Crystal record: FeNi2 (P-3m1)

This crystal was modelled from CoNi2 (P-3m1; itself made from Ni by substitution) by replacing Co by Fe.

PBEsol: plane-wave DFT (VASP), gave the structure
MACE-MPA-0: machine-learned potential, relaxed for itself
r2SCAN: meta-GGA DFT (Quantum ESPRESSO), at the PBEsol geometry

Computing times, on virtual CPUs of a shared AMD EPYC server
Method | k-points | One run
PBEsol (VASP) | 17×17×6 | not given
r2SCAN (Quantum ESPRESSO) | 17×17×6 | 5.4 min on 8 CPUs
RPA@PBEsol (VASP) | n/a | not given
MACE-MPA-0 | n/a | under 1 s on 1 CPU
PBEsol+DMFT (w2dynamics) | 26×26×10 | not given
One run is the wall time to compute the 3-atom cell from scratch, at fixed geometry with those k-points, plus any analysis of its bands, orbitals and charges, which differs between methods. The RPA's time for a cell covers about twenty starts of its program, on the primitive cell and several k-meshes, which count as one run. DMFT's k-points and times are for primitive cells, which can have fewer atoms, and one run covers its bands and all the iterations of its loop.

The anisotropy is the energy with the spins across an axis, as a mean over such directions, less that with them along it. Here that axis is the crystal's main axis of symmetry. It is the spin-orbit part alone, with no dipolar or shape energy, for a perfectly ordered crystal at 0 K, from the magnetic force theorem on a finer k-mesh than the one listed (in the first method, 30×30×11). In tests on 17 metals, PBEsol gave the measured sign for 16, but came within a factor of two for only 10. Bulk FeNi2 was computed with parallel spins. At its relaxed geometry under PBEsol, the lower of two antiparallel starts ends within 15 meV per magnetic atom, so the true order is left open.

Property | PBEsol | MACE-MPA-0 | r2SCAN
Formation energy (eV/atom) | −0.013 | −0.024 | n/a
Spin moment per atom (μB) | 1.23 | n/a | 1.39
Volume per atom (Å³) | 10.62 | 11.28 | n/a
Magnetocrystalline anisotropy (positive for an easy axis), in meV/atom | 0.103 | n/a | n/a

It has no band gap in PBEsol, and the states at the Fermi level are mainly Ni d and Fe d. Dynamical mean-field theory (PBEsol+DMFT in w2dynamics; U = 6.6 eV and J = 0.82 eV on Fe d; U = 8.5 eV and J = 0.93 eV on Ni d) describes the paramagnet at 600 K. Such results depend on U and J. The paramagnet is a bad metal, in which d electrons of Fe scatter too strongly to form quasiparticles, so it has no mass enhancement. It has unscreened d moments of up to 1.9 μB.

The measured saturation moment per atom is 1.444 μB at 2 K (Wang, 2012; on samples of about this composition whose sites are disordered; it includes the orbital moment), while PBEsol gives 1.23 μB.

At 0 K, PBEsol finds no imaginary vibration at the zone centre. The RPA's numerical error is about 5 meV per atom in a crystal with a clear gap and 15 in one without (40 in a magnetic metal), or at times three times that, so it doesn't resolve smaller differences. Its formation energies count from magnetic elements whose own energies can be 0.1 to 0.2 eV per atom off. In RPA@PBEsol (VASP), at the PBEsol geometry and so with some strain energy, this crystal's formation energy from the elements is −0.007 eV/atom.

{"space_group": "P-3m1 (No. 164)", "abc_angstrom": [2.463, 2.463, 6.062], "angles": [90, 90, 120], "sites": [["Fe", "1a", 0, 0, 0], ["Ni", "2d", 0.6667, 0.3333, 0.3321]]}